Relaxed structures: Co8Si3Ge

In Co8Si3Ge, the spins of the Co atoms were started parallel, alternating in sign from one plane of Co to the next, or absent. Indices refer to the conventional cell of the ordered crystal (Pm). The atoms, the lattice and the sizes of the moments relaxed in each state.

Co8Si3Ge (Pm), spins ferromagnetic, relaxed in PBEsol (VASP):
{"group": "Pm", "cell": {"a": 4.847, "b": 3.693, "c": 7.015, "beta": 90.13}, "sites": [["Co", "1a", 0.0442, 0, 0.7772], ["Co", "1a", 0.1738, 0, 0.4346], ["Co", "1a", 0.5372, 0, 0.7155], ["Co", "1a", 0.6688, 0, 0.071], ["Co", "1b", 0.3217, 0.5, 0.936], ["Co", "1b", 0.4616, 0.5, 0.2821], ["Co", "1b", 0.8281, 0.5, 0.5605], ["Co", "1b", 0.9636, 0.5, 0.2222], ["Ge", "1b", 0.7995, 0.5, 0.8944], ["Si", "1a", 0.2011, 0, 0.107], ["Si", "1a", 0.7006, 0, 0.3955], ["Si", "1b", 0.2999, 0.5, 0.604]]}

Co8Si3Ge (Pm), spins alternating (010) planes, relaxed in PBEsol (VASP):
{"group": "Pm", "cell": {"a": 4.841, "b": 3.685, "c": 7.028, "beta": 90.12}, "sites": [["Co", "1a", 0.3323, 0, 0.9289], ["Co", "1a", 0.4612, 0, 0.2845], ["Co", "1a", 0.8267, 0, 0.5654], ["Co", "1a", 0.9541, 0, 0.2227], ["Co", "1b", 0.0382, 0.5, 0.7782], ["Co", "1b", 0.1709, 0.5, 0.4396], ["Co", "1b", 0.54, 0.5, 0.7176], ["Co", "1b", 0.6777, 0.5, 0.0641], ["Ge", "1b", 0.1997, 0.5, 0.106], ["Si", "1a", 0.3001, 0, 0.6048], ["Si", "1a", 0.8001, 0, 0.8926], ["Si", "1b", 0.6991, 0.5, 0.3956]]}

Co8Si3Ge (Pm), no spin, relaxed in PBEsol (VASP):
{"group": "Pm", "cell": {"a": 4.841, "b": 3.685, "c": 7.028, "beta": 90.12}, "sites": [["Co", "1a", 0.0459, 0, 0.7773], ["Co", "1a", 0.1733, 0, 0.4346], ["Co", "1a", 0.5388, 0, 0.7155], ["Co", "1a", 0.6678, 0, 0.0711], ["Co", "1b", 0.3223, 0.5, 0.9359], ["Co", "1b", 0.46, 0.5, 0.2824], ["Co", "1b", 0.8291, 0.5, 0.5604], ["Co", "1b", 0.9618, 0.5, 0.2218], ["Ge", "1b", 0.8003, 0.5, 0.894], ["Si", "1a", 0.1999, 0, 0.1074], ["Si", "1a", 0.6999, 0, 0.3952], ["Si", "1b", 0.3009, 0.5, 0.6044]]}
